Orthorhombic NiRu2 from first principles

This crystal was modelled from NiCu2 (Immm; itself made from Cu by substitution) by replacing Cu by Ru.

Structure relaxed by r2SCAN in the program VASP. Relaxed separately: the machine-learned potential PET-OMat-S and LDA (VASP).

Computing times, on virtual CPUs of a shared Intel Xeon server
Method | k-points | One run
r2SCAN (VASP) | 15×15×15 | not given
r2SCAN (GPAW) | 15×15×15 | 9.3 min on 8 CPUs
LDA (VASP) | 15×15×15 | not given
rSCAN (VASP) | 15×15×15 | not given
PET-OMat-S | n/a | under 1 s on 1 CPU
One run is the wall time to compute the 3-atom cell from scratch, at fixed geometry with those k-points, plus any analysis of its bands, orbitals and charges, which differs between methods.

The properties listed below are for a state with no moment on Ni. The Fermi velocity is from interpolated bands, which at times puts it 10 to 20% too low. The density of states is a broadened average over interpolated bands, and can be 20% or more from the value at the Fermi level itself.

Property | Method and value
Formation energy (eV/atom) | r2SCAN gives 0.080, PET-OMat-S gives 0.076, LDA gives 0.061
Volume per atom (Å³) | r2SCAN gives 12.61, PET-OMat-S gives 12.84, LDA gives 12.18
Bulk modulus (GPa) | PET-OMat-S gives 251
Density of states at E_F (states/eV per atom) | r2SCAN gives 0.93, LDA gives 0.93
Highest phonon at Γ (cm⁻¹) | PET-OMat-S gives 240
Mean Fermi velocity (10⁵ m/s) | r2SCAN gives 3.9, LDA gives 3.9

It has no band gap in r2SCAN, and the states at the Fermi level are mainly Ru d and Ni d.

At 0 K, local-orbital LDA in the program SIESTA finds no imaginary vibration at the zone centre. In r2SCAN it is unstable against its elements.

The crystal is orthorhombic (Immm). Its primitive cell in POSCAR format:
NiRu2
1.0
-2.6653 0 0
0 3.6459 0
1.3326 -1.8229 -3.8925
Ni Ru
1 2
Direct
0 0 0
0.3332 0.3332 0.6664
0.6668 0.6668 0.3336